Relaxed structures: GeSi11

In GeSi11, every Ge atom was replaced by C or Sn. Each began in the structure of GeSi11, and the atoms and the lattice relaxed within its symmetry.

GeSi11 (C2), relaxed in LDA (Quantum ESPRESSO):
{"group": "C2", "cell": {"a": 12.097, "b": 5.409, "c": 7.653, "beta": 108.44}, "sites": [["Ge", "2b", 0, 0.4998, 0.5], ["Si", "2a", 0, 0.5003, 0], ["Si", "4c", 0.0003, 0.7532, 0.7531], ["Si", "4c", 0.1667, 0.9999, 0.3323], ["Si", "4c", 0.1668, 0.251, 0.0832], ["Si", "4c", 0.167, 0.0001, 0.8345], ["Si", "4c", 0.1688, 0.2457, 0.5846]]}

GeSi11 (C2), relaxed in r2SCAN+rVV10 (VASP):
{"group": "C2", "cell": {"a": 12.18, "b": 5.447, "c": 7.705, "beta": 108.44}, "sites": [["Ge", "2b", 0, 0.4998, 0.5], ["Si", "2a", 0, 0.5003, 0], ["Si", "4c", 0.0003, 0.7533, 0.7532], ["Si", "4c", 0.1667, 0.9999, 0.3324], ["Si", "4c", 0.1668, 0.2509, 0.0832], ["Si", "4c", 0.167, 0.0001, 0.8345], ["Si", "4c", 0.1688, 0.2457, 0.5847]]}

CSi11 (C2), relaxed in r2SCAN (VASP):
{"group": "C2", "cell": {"a": 11.706, "b": 5.251, "c": 7.437, "beta": 108.26}, "sites": [["C", "2b", 0, 0.5021, 0.5], ["Si", "2a", 0, 0.5015, 0], ["Si", "4c", 0.0033, 0.7188, 0.2833], ["Si", "4c", 0.1458, 0.2923, 0.5695], ["Si", "4c", 0.1624, 0.999, 0.8181], ["Si", "4c", 0.1644, 0.2376, 0.0847], ["Si", "4c", 0.1668, 0.0005, 0.3467]]}

CSi11 (C2), relaxed in LDA (Quantum ESPRESSO):
{"group": "C2", "cell": {"a": 11.595, "b": 5.206, "c": 7.369, "beta": 108.23}, "sites": [["C", "2b", 0, 0.5026, 0.5], ["Si", "2a", 0, 0.5028, 0], ["Si", "4c", 0.0034, 0.718, 0.2845], ["Si", "4c", 0.1453, 0.2944, 0.5691], ["Si", "4c", 0.1626, 0.9987, 0.817], ["Si", "4c", 0.1641, 0.2361, 0.0846], ["Si", "4c", 0.1667, 0.0002, 0.3479]]}

CSi11 (C2), relaxed in PBE (GPAW):
{"group": "C2", "cell": {"a": 11.777, "b": 5.284, "c": 7.483, "beta": 108.25}, "sites": [["C", "2b", 0, 0.5023, 0.5], ["Si", "2a", 0, 0.5017, 0], ["Si", "4c", 0.0033, 0.7187, 0.2836], ["Si", "4c", 0.1457, 0.2928, 0.5694], ["Si", "4c", 0.1625, 0.9989, 0.8177], ["Si", "4c", 0.1643, 0.2371, 0.0846], ["Si", "4c", 0.1668, 0.0005, 0.3471]]}

CSi11 (C2), relaxed in r2SCAN+rVV10 (VASP):
{"group": "C2", "cell": {"a": 11.688, "b": 5.243, "c": 7.427, "beta": 108.26}, "sites": [["C", "2b", 0, 0.5022, 0.5], ["Si", "2a", 0, 0.502, 0], ["Si", "4c", 0.0033, 0.7187, 0.2835], ["Si", "4c", 0.1458, 0.2926, 0.5694], ["Si", "4c", 0.1624, 0.999, 0.8179], ["Si", "4c", 0.1644, 0.2373, 0.0847], ["Si", "4c", 0.1668, 0.0003, 0.3469]]}

SnSi11 (C2), relaxed in LDA (Quantum ESPRESSO):
{"group": "C2", "cell": {"a": 12.243, "b": 5.481, "c": 7.751, "beta": 108.4}, "sites": [["Si", "2a", 0, 0.5019, 0], ["Si", "4c", 0.0013, 0.7663, 0.7652], ["Si", "4c", 0.1672, 0.9995, 0.3283], ["Si", "4c", 0.1675, 0.2549, 0.0822], ["Si", "4c", 0.1685, 0.0006, 0.8397], ["Si", "4c", 0.1772, 0.2286, 0.5899], ["Sn", "2b", 0, 0.4984, 0.5]]}

SnSi11 (C2), relaxed in PBE (GPAW):
{"group": "C2", "cell": {"a": 12.437, "b": 5.568, "c": 7.874, "beta": 108.4}, "sites": [["Si", "2a", 0, 0.5022, 0], ["Si", "4c", 0.0014, 0.7664, 0.7652], ["Si", "4c", 0.1672, 0.9992, 0.3283], ["Si", "4c", 0.1676, 0.2547, 0.0822], ["Si", "4c", 0.1686, 0.0006, 0.8396], ["Si", "4c", 0.1772, 0.2287, 0.5899], ["Sn", "2b", 0, 0.4986, 0.5]]}

SnSi11 (C2), relaxed in r2SCAN+rVV10 (VASP):
{"group": "C2", "cell": {"a": 12.332, "b": 5.521, "c": 7.807, "beta": 108.4}, "sites": [["Si", "2a", 0, 0.502, 0], ["Si", "4c", 0.0013, 0.7663, 0.7651], ["Si", "4c", 0.1672, 0.9993, 0.3284], ["Si", "4c", 0.1676, 0.2547, 0.0822], ["Si", "4c", 0.1685, 0.0006, 0.8395], ["Si", "4c", 0.1771, 0.2288, 0.5899], ["Sn", "2b", 0, 0.4986, 0.5]]}

SnSi11 (C2), held on the lattice of GeSi11, relaxed in r2SCAN (VASP):
{"group": "C2", "cell": {"a": 12.201, "b": 5.456, "c": 7.718, "beta": 108.44}, "sites": [["Si", "2a", 0, 0.5016, 0], ["Si", "4c", 0.0013, 0.7665, 0.7653], ["Si", "4c", 0.1672, 0.9996, 0.3282], ["Si", "4c", 0.1675, 0.255, 0.0822], ["Si", "4c", 0.1685, 0.0006, 0.8396], ["Si", "4c", 0.1773, 0.2284, 0.59], ["Sn", "2b", 0, 0.4983, 0.5]]}

SnSi11 (C2), held on the lattice of GeSi11, relaxed in LDA (Quantum ESPRESSO):
{"group": "C2", "cell": {"a": 12.097, "b": 5.409, "c": 7.653, "beta": 108.44}, "sites": [["Si", "2a", 0, 0.5013, 0], ["Si", "4c", 0.0011, 0.7666, 0.7653], ["Si", "4c", 0.1674, 0.9999, 0.3281], ["Si", "4c", 0.1675, 0.2554, 0.0822], ["Si", "4c", 0.1683, 0.0006, 0.8399], ["Si", "4c", 0.1775, 0.2279, 0.5901], ["Sn", "2b", 0, 0.4979, 0.5]]}

SnSi11 (C2), held on the lattice of GeSi11, relaxed in PBE (GPAW):
{"group": "C2", "cell": {"a": 12.291, "b": 5.496, "c": 7.775, "beta": 108.44}, "sites": [["Si", "2a", 0, 0.5016, 0], ["Si", "4c", 0.0012, 0.7667, 0.7654], ["Si", "4c", 0.1673, 0.9996, 0.3281], ["Si", "4c", 0.1676, 0.2551, 0.0822], ["Si", "4c", 0.1685, 0.0006, 0.8398], ["Si", "4c", 0.1774, 0.2281, 0.59], ["Sn", "2b", 0, 0.4982, 0.5]]}

SnSi11 (C2), held on the lattice of GeSi11, relaxed in r2SCAN+rVV10 (VASP):
{"group": "C2", "cell": {"a": 12.18, "b": 5.447, "c": 7.705, "beta": 108.44}, "sites": [["Si", "2a", 0, 0.5014, 0], ["Si", "4c", 0.0012, 0.7666, 0.7653], ["Si", "4c", 0.1673, 0.9997, 0.3282], ["Si", "4c", 0.1676, 0.2551, 0.0822], ["Si", "4c", 0.1684, 0.0006, 0.8397], ["Si", "4c", 0.1774, 0.2282, 0.59], ["Sn", "2b", 0, 0.4982, 0.5]]}
